MoRuCuAl2 (I4mm)

The starting structure is that of Ru2Al3 (I4/mmm), with 1/2 of the Ru replaced by Mo and 1/3 of the Al replaced by Cu in one ordered arrangement.

Structure relaxed by PBEsol in the program VASP.

Computing times, on virtual CPUs of a shared server
Method | k-points | One run
PBEsol (VASP) | 12×12×12 | 2.2 min on 1 CPU
One run is the wall time to compute the 5-atom cell from scratch, at fixed geometry with those k-points, plus any analysis of its bands, orbitals and charges, which differs between methods.

A machine-learned potential finds that this structure, once disturbed, distorts and gains at least 50 meV per atom. The density of states is a broadened average over interpolated bands, and can be 20% or more from the value at the Fermi level itself.

The crystal is tetragonal, I4mm (No. 107), with a = 2.924 Å, c = 15.981 Å. Its sites are Al 2a (0, 0, 0.9858), 2a (0, 0, 0.2147); Cu 2a (0, 0, 0.8007); Mo 2a (0, 0, 0.5991); Ru 2a (0, 0, 0.3997).

Formation energy (eV/atom): PBEsol gives −0.089
Volume per atom (Å³): PBEsol gives 13.67
Density of states at E_F (states/eV per atom): PBEsol gives 0.96

It has no band gap in PBEsol, and the states at the Fermi level are mainly Ru d and Mo d. The machine-learned potential SevenNet-0 has no result, as it relaxes the parent to another structure.